Relaxed structures: ZrIr2Zn

Films of ZrIr2Zn with (110) faces were cut to different thicknesses. Each has the bulk's composition, and bare surfaces. The in-plane lattice was held at the bulk's, and all atoms relaxed.

ZrIr2Zn (Fm-3m), relaxed in r2SCAN:
{"group": "Fm-3m", "cell": {"a": 6.302}, "sites": [["Ir", "8c", 0.25, 0.25, 0.25], ["Zn", "4b", 0, 0, 0.5], ["Zr", "4a", 0, 0, 0]]}

ZrIr2Zn (Fm-3m), relaxed in r2SCAN+SOC:
{"group": "Fm-3m", "cell": {"a": 6.303}, "sites": [["Ir", "8c", 0.25, 0.25, 0.25], ["Zn", "4b", 0, 0, 0.5], ["Zr", "4a", 0, 0, 0]]}

The (110) surface of ZrIr2Zn (Fm-3m), 4.4 Å film, relaxed in r2SCAN:
8
Lattice="4.4564 0 0 0 6.3023 0 0 0 15.2158" pbc="T T F"
Zn 2.228 0 6.437
Zr 2.228 3.151 6.382
Ir 0 1.392 6.656
Ir 0 4.91 6.656
Ir 2.228 1.759 8.56
Ir 2.228 4.543 8.56
Zr 0 0 8.834
Zn 0 3.151 8.778

The (110) surface of ZrIr2Zn (Fm-3m), 4.4 Å film, relaxed in PBEsol:
8
Lattice="4.4315 0 0 0 6.2671 0 0 0 15.2158" pbc="T T F"
Zn 2.216 0 6.429
Zr 2.216 3.134 6.375
Ir 0 1.388 6.67
Ir 0 4.879 6.67
Ir 2.216 1.746 8.546
Ir 2.216 4.522 8.546
Zr 0 0 8.84
Zn 0 3.134 8.787

The (110) surface of ZrIr2Zn (Fm-3m), 4.4 Å film, relaxed in r2SCAN+SOC:
8
Lattice="4.4571 0 0 0 6.3034 0 0 0 15.2158" pbc="T T F"
Zn 2.229 0 6.437
Zr 2.229 3.152 6.366
Ir 0 1.39 6.663
Ir 0 4.913 6.663
Ir 2.229 1.762 8.552
Ir 2.229 4.542 8.552
Zr 0 0 8.85
Zn 0 3.152 8.779

The (110) surface of ZrIr2Zn (Fm-3m), 6.6 Å film, relaxed in r2SCAN:
12
Lattice="4.4564 0 0 0 6.3023 0 0 0 17.4316" pbc="T T F"
Zn 2.228 0 6.261
Zr 2.228 3.151 6.481
Ir 0 1.478 6.602
Ir 0 4.824 6.602
Zr 0 0 8.716
Ir 2.228 1.625 8.716
Zn 0 3.151 8.716
Ir 2.228 4.677 8.716
Ir 0 1.478 10.829
Ir 0 4.824 10.829
Zr 2.228 3.151 10.951
Zn 2.228 0 11.171

The (110) surface of ZrIr2Zn (Fm-3m), 6.6 Å film, relaxed in PBEsol:
12
Lattice="4.4315 0 0 0 6.2671 0 0 0 17.4316" pbc="T T F"
Zn 2.216 0 6.293
Zr 2.216 3.134 6.482
Ir 0 1.477 6.617
Ir 0 4.79 6.617
Zr 0 0 8.716
Ir 2.216 1.62 8.716
Zn 0 3.134 8.716
Ir 2.216 4.648 8.716
Ir 0 1.477 10.815
Ir 0 4.79 10.815
Zr 2.216 3.134 10.95
Zn 2.216 0 11.139

The (110) surface of ZrIr2Zn (Fm-3m), 6.6 Å film, relaxed in r2SCAN+SOC:
12
Lattice="4.4571 0 0 0 6.3034 0 0 0 17.4316" pbc="T T F"
Zn 2.229 0 6.27
Zr 2.229 3.152 6.473
Ir 0 1.474 6.597
Ir 0 4.829 6.597
Zr 0 0 8.716
Ir 2.229 1.631 8.716
Zn 0 3.152 8.716
Ir 2.229 4.672 8.716
Ir 0 1.474 10.834
Ir 0 4.829 10.834
Zr 2.229 3.152 10.959
Zn 2.229 0 11.161

The (110) surface of ZrIr2Zn (Fm-3m), 8.9 Å film, relaxed in r2SCAN:
16
Lattice="4.4564 0 0 0 6.3023 0 0 0 19.6474" pbc="T T F"
Zn 2.228 0 6.217
Zr 2.228 3.151 6.385
Ir 0 1.408 6.618
Ir 0 4.894 6.618
Ir 2.228 1.594 8.589
Zn 0 3.151 8.644
Ir 2.228 4.708 8.589
Zr 0 0 8.835
Zr 2.228 3.151 10.812
Zn 2.228 0 11.003
Ir 0 1.557 11.059
Ir 0 4.745 11.059
Ir 2.228 1.743 13.029
Ir 2.228 4.56 13.029
Zr 0 0 13.263
Zn 0 3.151 13.43

The (110) surface of ZrIr2Zn (Fm-3m), 8.9 Å film, relaxed in PBEsol:
16
Lattice="4.4315 0 0 0 6.2671 0 0 0 19.6474" pbc="T T F"
Zn 2.216 0 6.234
Zr 2.216 3.134 6.391
Ir 0 1.403 6.644
Ir 0 4.864 6.644
Ir 2.216 1.585 8.583
Ir 2.216 4.682 8.583
Zn 0 3.134 8.668
Zr 0 0 8.855
Zr 2.216 3.134 10.792
Zn 2.216 0 10.979
Ir 0 1.549 11.065
Ir 0 4.718 11.065
Ir 2.216 1.73 13.004
Ir 2.216 4.537 13.004
Zr 0 0 13.256
Zn 0 3.134 13.413

The (110) surface of ZrIr2Zn (Fm-3m), 8.9 Å film, relaxed in r2SCAN+SOC:
16
Lattice="4.4571 0 0 0 6.3034 0 0 0 19.6474" pbc="T T F"
Zn 2.229 0 6.21
Zr 2.229 3.152 6.375
Ir 0 1.398 6.616
Ir 0 4.906 6.616
Ir 2.229 1.593 8.578
Zn 0 3.152 8.64
Ir 2.229 4.71 8.578
Zr 0 0 8.849
Zr 2.229 3.152 10.799
Zn 2.229 0 11.007
Ir 0 1.558 11.069
Ir 0 4.745 11.069
Ir 2.229 1.754 13.031
Ir 2.229 4.549 13.031
Zr 0 0 13.273
Zn 0 3.152 13.438
